Relaxed structures: MnAg3S4

Films of MnAg3S4 with (100) faces were cut to different thicknesses. Each has the bulk's composition, and bare surfaces. Indices refer to the conventional cell of the ordered crystal (I-42m). The in-plane lattice was held at the bulk's, and all atoms relaxed.

The (100) surface of MnAg3S4 (I-42m), 5.6 Å film, spin-polarized, relaxed in r2SCAN:
16
Lattice="10.7276 0 0 0 5.6813 0 0 0 18.2723" pbc="T T F"
S 10.049 1.245 6.192
S 0.678 4.436 6.192
Mn 0 2.841 7.432
Ag 8.412 0.495 7.761
Ag 2.316 5.186 7.761
S 1.497 1.795 8.721
S 9.23 3.887 8.721
Ag 5.364 2.841 8.959
Ag 0 0 9.314
S 6.861 1.046 9.552
S 3.867 4.635 9.552
Ag 3.048 2.346 10.511
Ag 7.68 3.336 10.511
Mn 5.364 0 10.84
S 4.686 1.596 12.08
S 6.042 4.085 12.08

The (100) surface of MnAg3S4 (I-42m), 5.6 Å film, spin-polarized, relaxed in PBEsol:
16
Lattice="10.5793 0 0 0 5.5806 0 0 0 18.2723" pbc="T T F"
S 9.959 1.227 6.223
S 0.621 4.354 6.223
Mn 0 2.79 7.495
Ag 8.329 0.598 7.796
Ag 2.25 4.982 7.796
S 1.512 1.741 8.696
S 9.067 3.84 8.696
Ag 5.29 2.79 8.977
Ag 0 0 9.296
S 6.802 1.049 9.576
S 3.778 4.531 9.576
Ag 3.039 2.192 10.477
Ag 7.54 3.389 10.477
Mn 5.29 0 10.777
S 4.669 1.564 12.049
S 5.91 4.017 12.049

The (100) surface of MnAg3S4 (I-42m), 8.4 Å film, spin-polarized, relaxed in r2SCAN:
24
Lattice="10.7276 0 0 0 5.6813 0 0 0 21.0626" pbc="T T F"
S 9.498 1.823 6.206
S 1.23 3.858 6.206
Mn 0 2.841 7.536
Ag 8.838 0.293 7.851
Ag 1.89 5.388 7.851
S 1.172 1.698 8.969
Ag 5.364 2.841 8.99
S 9.555 3.983 8.969
S 6.82 0.991 9.134
S 3.907 4.69 9.134
Ag 0 0 10.531
Mn 5.364 0 10.531
Ag 2.859 2.841 10.531
Ag 7.868 2.841 10.531
S 3.907 0.991 11.929
S 6.82 4.69 11.929
S 9.555 1.698 12.094
Ag 5.364 2.841 12.072
S 1.172 3.983 12.094
Ag 1.89 0.293 13.212
Ag 8.838 5.388 13.212
Mn 0 2.841 13.527
S 1.23 1.823 14.857
S 9.498 3.858 14.857

The (100) surface of MnAg3S4 (I-42m), 8.4 Å film, spin-polarized, relaxed in PBEsol:
24
Lattice="10.5793 0 0 0 5.5806 0 0 0 21.0626" pbc="T T F"
S 9.425 1.737 6.227
S 1.154 3.844 6.227
Mn 0 2.79 7.56
Ag 8.8 0.403 8.02
Ag 1.78 5.178 8.02
S 1.167 1.679 8.982
S 9.412 3.902 8.982
Ag 5.29 2.79 9.064
S 6.726 0.96 9.174
S 3.853 4.62 9.174
Ag 0 0 10.531
Mn 5.29 0 10.531
Ag 2.801 2.79 10.531
Ag 7.778 2.79 10.531
S 3.853 0.96 11.888
S 6.726 4.62 11.888
Ag 5.29 2.79 11.999
S 9.412 1.679 12.08
S 1.167 3.902 12.08
Ag 1.78 0.403 13.042
Ag 8.8 5.178 13.042
Mn 0 2.79 13.502
S 1.154 1.737 14.835
S 9.425 3.844 14.835

The (100) surface of MnAg3S4 (I-42m), 11.2 Å film, spin-polarized, relaxed in r2SCAN:
32
Lattice="10.7276 0 0 0 5.6813 0 0 0 23.8529" pbc="T T F"
S 9.597 1.722 6.109
S 1.13 3.959 6.109
Mn 0 2.841 7.441
Ag 8.783 0.352 7.826
Ag 1.944 5.329 7.826
S 1.228 1.719 8.839
S 9.499 3.962 8.839
S 6.83 0.976 9.207
Ag 5.364 2.841 9.171
S 3.898 4.705 9.207
Ag 0 0 10.334
Mn 5.364 0 10.532
Ag 2.761 2.834 10.539
Ag 7.966 2.847 10.539
S 4.179 1.296 11.864
S 6.548 4.385 11.864
S 9.543 1.545 11.989
S 1.184 4.136 11.989
Ag 8.125 0.007 13.314
Mn 0 2.841 13.321
Ag 2.602 5.675 13.314
Ag 5.364 2.841 13.519
S 1.466 1.865 14.645
S 9.262 3.816 14.645
Ag 0 0 14.682
S 6.592 1.122 15.014
S 4.136 4.56 15.014
Ag 3.419 2.488 16.027
Ag 7.308 3.193 16.027
Mn 5.364 0 16.412
S 4.233 1.119 17.744
S 6.494 4.563 17.744

The (100) surface of MnAg3S4 (I-42m), 11.2 Å film, spin-polarized, relaxed in PBEsol:
32
Lattice="10.5793 0 0 0 5.5806 0 0 0 23.8529" pbc="T T F"
S 9.591 1.575 6.145
S 0.988 4.006 6.145
Mn 0 2.79 7.479
Ag 8.728 0.5 8.021
Ag 1.851 5.081 8.021
S 1.26 1.693 8.84
S 9.319 3.888 8.84
S 6.732 0.942 9.299
S 3.847 4.639 9.299
Ag 5.29 2.79 9.424
Ag 0 0 10.294
Mn 5.29 0 10.571
Ag 2.679 2.761 10.574
Ag 7.901 2.819 10.574
S 4.153 1.286 11.879
S 6.426 4.294 11.879
S 9.443 1.504 11.974
S 1.136 4.077 11.974
Ag 7.968 0.029 13.279
Mn 0 2.79 13.281
Ag 2.611 5.552 13.279
Ag 5.29 2.79 13.559
Ag 0 0 14.429
S 1.443 1.848 14.554
S 9.137 3.732 14.554
S 6.55 1.097 15.013
S 4.03 4.483 15.013
Ag 3.438 2.291 15.832
Ag 7.141 3.29 15.832
Mn 5.29 0 16.374
S 4.302 1.216 17.708
S 6.278 4.365 17.708

The (100) surface of MnAg3S4 (I-42m), 14.0 Å film, spin-polarized, relaxed in r2SCAN:
40
Lattice="10.7276 0 0 0 5.6813 0 0 0 26.6432" pbc="T T F"
S 10.08 1.278 6.071
S 0.648 4.404 6.071
Mn 0 2.841 7.364
Ag 8.785 0.619 7.939
Ag 1.943 5.062 7.939
S 1.339 1.697 8.689
S 9.388 3.984 8.689
S 6.811 0.985 9.257
Ag 5.364 2.841 9.312
S 3.917 4.696 9.257
Ag 0 0 10.235
Ag 2.626 2.812 10.516
Ag 8.102 2.87 10.516
Mn 5.364 0 10.561
S 4.098 1.274 11.823
S 6.63 4.407 11.823
S 9.608 1.54 11.979
S 1.12 4.141 11.979
Ag 2.527 0 13.322
Ag 8.201 0 13.322
Mn 0 2.841 13.322
Ag 5.364 2.841 13.322
S 1.12 1.54 14.664
S 9.608 4.141 14.664
S 6.63 1.274 14.82
S 4.098 4.407 14.82
Mn 5.364 0 16.082
Ag 8.102 2.812 16.127
Ag 2.626 2.87 16.127
Ag 0 0 16.409
Ag 5.364 2.841 17.331
S 3.917 0.985 17.386
S 6.811 4.696 17.386
S 9.388 1.697 17.955
S 1.339 3.984 17.955
Ag 1.943 0.619 18.704
Ag 8.785 5.062 18.704
Mn 0 2.841 19.28
S 0.648 1.278 20.572
S 10.08 4.404 20.572

The (100) surface of MnAg3S4 (I-42m), 14.0 Å film, spin-polarized, relaxed in PBEsol:
40
Lattice="10.5793 0 0 0 5.5806 0 0 0 26.6432" pbc="T T F"
S 9.961 1.228 6.23
S 0.618 4.353 6.23
Mn 0 2.79 7.489
Ag 8.802 0.751 8.235
Ag 1.777 4.829 8.235
S 1.309 1.653 8.796
S 9.27 3.928 8.796
S 6.622 0.921 9.18
S 3.957 4.66 9.18
Ag 5.29 2.79 9.661
Ag 0 0 10.39
Ag 8.005 2.686 10.477
Ag 2.574 2.895 10.477
Mn 5.29 0 10.582
S 4.031 1.285 11.782
S 6.548 4.296 11.782
S 9.448 1.513 12.058
S 1.131 4.068 12.058
Ag 2.593 0 13.322
Ag 7.986 0 13.322
Mn 0 2.79 13.322
Ag 5.29 2.79 13.322
S 1.131 1.513 14.585
S 9.448 4.068 14.585
S 6.548 1.285 14.862
S 4.031 4.296 14.862
Mn 5.29 0 16.061
Ag 2.574 2.686 16.166
Ag 8.005 2.895 16.166
Ag 0 0 16.254
Ag 5.29 2.79 16.982
S 3.957 0.921 17.463
S 6.622 4.66 17.463
S 9.27 1.653 17.847
S 1.309 3.928 17.847
Ag 1.777 0.751 18.408
Ag 8.802 4.829 18.408
Mn 0 2.79 19.154
S 0.618 1.228 20.413
S 9.961 4.353 20.413
